Relaxed structures: Ti2ZnN

Superlattices of Ti2ZnN and Ti2GaN were built with (0001) interfaces. Each has n planes of Zn and then n of Ga, and n was varied. Each stands free: its atoms and lattice relaxed, so the two kinds of layer share one in-plane lattice. The two pure crystals are given unstrained, in the same structure.

Ti2ZnN (P63/mmc), relaxed in SOGGA (VASP):
{"group": "P6_3/mmc", "cell": {"a": 2.977, "c": 13.233}, "sites": [["N", "2a", 0, 0, 0], ["Ti", "4f", "1/3", "2/3", 0.5843], ["Zn", "2c", "1/3", "2/3", 0.25]]}

Ti4ZnGaN2 (P-6m2), 1 + 1 superlattice, relaxed in PBEsol (VASP):
{"group": "P-6m2", "cell": {"a": 2.982, "c": 13.205}, "sites": [["Ga", "1a", 0, 0, 0], ["N", "2i", "2/3", "1/3", 0.2499], ["Ti", "2g", 0, 0, 0.3346], ["Ti", "2h", "1/3", "2/3", 0.1633], ["Zn", "1d", "1/3", "2/3", 0.5]]}

Ti4ZnGaN2 (P-6m2), 1 + 1 superlattice, relaxed in SOGGA (VASP):
{"group": "P-6m2", "cell": {"a": 2.972, "c": 13.204}, "sites": [["Ga", "1a", 0, 0, 0], ["N", "2i", "2/3", "1/3", 0.2499], ["Ti", "2g", 0, 0, 0.3346], ["Ti", "2h", "1/3", "2/3", 0.1632], ["Zn", "1d", "1/3", "2/3", 0.5]]}

Ti4ZnGaN2 (P-3m1), 2 + 2 superlattice, relaxed in PBEsol (VASP):
{"group": "P-3m1", "cell": {"a": 2.986, "c": 26.372}, "sites": [["Ga", "2d", "1/3", "2/3", 0.8751], ["N", "1a", 0, 0, 0], ["N", "1b", 0, 0, 0.5], ["N", "2c", 0, 0, 0.2498], ["Ti", "2d", "1/3", "2/3", 0.0432], ["Ti", "2d", "1/3", "2/3", 0.2065], ["Ti", "2d", "1/3", "2/3", 0.5424], ["Ti", "2d", "1/3", "2/3", 0.7081], ["Zn", "2d", "1/3", "2/3", 0.3748]]}

Ti4ZnGaN2 (P-3m1), 2 + 2 superlattice, relaxed in SOGGA (VASP):
{"group": "P-3m1", "cell": {"a": 2.975, "c": 26.369}, "sites": [["Ga", "2d", "1/3", "2/3", 0.8751], ["N", "1a", 0, 0, 0], ["N", "1b", 0, 0, 0.5], ["N", "2c", 0, 0, 0.2498], ["Ti", "2d", "1/3", "2/3", 0.0432], ["Ti", "2d", "1/3", "2/3", 0.2065], ["Ti", "2d", "1/3", "2/3", 0.5424], ["Ti", "2d", "1/3", "2/3", 0.7081], ["Zn", "2d", "1/3", "2/3", 0.3748]]}

Ti2GaN (P63/mmc), relaxed in SOGGA (VASP):
{"group": "P6_3/mmc", "cell": {"a": 2.969, "c": 13.186}, "sites": [["Ga", "2c", "1/3", "2/3", 0.25], ["N", "2a", 0, 0, 0], ["Ti", "4f", "1/3", "2/3", 0.5866]]}
